Relaxed structures: GaN

Biaxial strain was applied to GaN in the (0001) plane. Positive strain is tensile. The atoms and the rest of the lattice relaxed, so that the only stress is the imposed one.

GaN (P63mc), +3% biaxial strain in the (0001) plane, relaxed in PBEsol (VASP):
{"group": "P6_3mc", "cell": {"a": 3.277, "c": 5.11}, "sites": [["Ga", "2b", "1/3", "2/3", 0.9957], ["N", "2b", "1/3", "2/3", 0.3793]]}

GaN (P63mc), +3% biaxial strain in the (0001) plane, other dimensions held, relaxed in PBEsol (VASP):
{"group": "P6_3mc", "cell": {"a": 3.277, "c": 5.184}, "sites": [["Ga", "2b", "1/3", "2/3", 0.997], ["N", "2b", "1/3", "2/3", 0.378]]}
